Relaxed structures: Li2IrO3

In Li2IrO3, every O atom was replaced by S or Se. Each began in the structure of Li2IrO3, and the atoms and the lattice relaxed within its symmetry.

Li2IrO3 (C2/m), spin-polarized, unstable to distortion according to a learned potential, relaxed in PBE (SIESTA):
{"group": "C2/m", "cell": {"a": 10.086, "b": 5.993, "c": 5.401, "beta": 99.97}, "sites": [["Ir", "4i", 0.154, 0.5, 0.2432], ["Li", "2a", 0, 0, 0], ["Li", "2c", 0, 0, 0.5], ["Li", "4i", 0.2397, 0, 0.2392], ["O", "4i", 0.1818, 0, 0.855], ["O", "8j", 0.0904, 0.2242, 0.2839]]}

Li2IrS3 (C2/m), unstable to distortion according to a learned potential, relaxed in PBE (SIESTA) (doubtful: it relaxed to a cell whose proportions differ from the given one's by over 8%):
{"group": "C2/m", "cell": {"a": 12.546, "b": 7.107, "c": 6.215, "beta": 104.76}, "sites": [["Ir", "4i", 0.1674, 0.5, 0.2529], ["Li", "2a", 0, 0, 0], ["Li", "2c", 0, 0, 0.5], ["Li", "4i", 0.247, 0, 0.2956], ["S", "4i", 0.1776, 0, 0.8373], ["S", "8j", 0.0845, 0.2392, 0.2837]]}
